Relaxed structures: TaCo2Ni

One point defect at a time was put into TaCo2Ni: Ta-on-Ni antisite; Ta vacancy; Ni-on-Ta antisite. The perfect cell has 32 atoms. Its lattice was held, and the atoms relaxed.

A neutral Ta-on-Ni antisite in TaCo2Ni (P4/mmm), 32-atom cell, spin-polarized, relaxed in r2SCAN:
{"group": "I4/mmm", "cell": {"a": 7.315, "c": 14.156}, "sites": [["Co", "16n", 0, 0.2481, 0.1272], ["Co", "16n", 0, 0.2586, 0.3744], ["Ni", "2a", 0, 0, 0], ["Ni", "4c", 0, 0.5, 0], ["Ni", "4d", 0, 0.5, 0.25], ["Ni", "4e", 0, 0, 0.2527], ["Ta", "2b", 0, 0, 0.5], ["Ta", "8f", 0.25, 0.25, 0.25], ["Ta", "8h", 0.2395, 0.2395, 0]]}

A neutral Ta-on-Ni antisite in TaCo2Ni (P4/mmm), 32-atom cell, spin-polarized, relaxed in PBEsol:
{"group": "I4/mmm", "cell": {"a": 7.288, "c": 14.069}, "sites": [["Co", "16n", 0, 0.2485, 0.3724], ["Co", "16n", 0, 0.2583, 0.1232], ["Ni", "2b", 0, 0, 0.5], ["Ni", "4c", 0, 0.5, 0], ["Ni", "4d", 0, 0.5, 0.25], ["Ni", "4e", 0, 0, 0.2461], ["Ta", "2a", 0, 0, 0], ["Ta", "8f", 0.25, 0.25, 0.25], ["Ta", "8h", 0.2367, 0.2367, 0.5]]}

A neutral Ta vacancy in TaCo2Ni (P4/mmm), 32-atom cell, spin-polarized, relaxed in r2SCAN:
{"group": "I4/mmm", "cell": {"a": 7.315, "c": 14.156}, "sites": [["Co", "16n", 0, 0.2421, 0.1215], ["Co", "16n", 0, 0.2515, 0.3752], ["Ni", "8f", 0.25, 0.25, 0.25], ["Ni", "8h", 0.2484, 0.2484, 0], ["Ta", "2b", 0, 0, 0.5], ["Ta", "4c", 0, 0.5, 0], ["Ta", "4d", 0, 0.5, 0.25], ["Ta", "4e", 0, 0, 0.2517]]}

A neutral Ta vacancy in TaCo2Ni (P4/mmm), 32-atom cell, spin-polarized, relaxed in PBEsol:
{"group": "I4/mmm", "cell": {"a": 7.288, "c": 14.069}, "sites": [["Co", "16n", 0, 0.2428, 0.1221], ["Co", "16n", 0, 0.2504, 0.3754], ["Ni", "8f", 0.25, 0.25, 0.25], ["Ni", "8h", 0.2457, 0.2457, 0], ["Ta", "2b", 0, 0, 0.5], ["Ta", "4c", 0, 0.5, 0], ["Ta", "4d", 0, 0.5, 0.25], ["Ta", "4e", 0, 0, 0.2509]]}

A neutral Ni-on-Ta antisite in TaCo2Ni (P4/mmm), 32-atom cell, spin-polarized, relaxed in r2SCAN:
{"group": "I4/mmm", "cell": {"a": 7.315, "c": 14.156}, "sites": [["Co", "16n", 0, 0.2452, 0.1233], ["Co", "16n", 0, 0.251, 0.3755], ["Ni", "2a", 0, 0, 0], ["Ni", "8f", 0.25, 0.25, 0.25], ["Ni", "8h", 0.2473, 0.2473, 0], ["Ta", "2b", 0, 0, 0.5], ["Ta", "4c", 0, 0.5, 0], ["Ta", "4d", 0, 0.5, 0.25], ["Ta", "4e", 0, 0, 0.2515]]}

A neutral Ni-on-Ta antisite in TaCo2Ni (P4/mmm), 32-atom cell, spin-polarized, relaxed in PBEsol:
{"group": "I4/mmm", "cell": {"a": 7.288, "c": 14.069}, "sites": [["Co", "16n", 0, 0.2445, 0.1231], ["Co", "16n", 0, 0.2509, 0.3756], ["Ni", "2a", 0, 0, 0], ["Ni", "8f", 0.25, 0.25, 0.25], ["Ni", "8h", 0.2458, 0.2458, 0], ["Ta", "2b", 0, 0, 0.5], ["Ta", "4c", 0, 0.5, 0], ["Ta", "4d", 0, 0.5, 0.25], ["Ta", "4e", 0, 0, 0.2516]]}
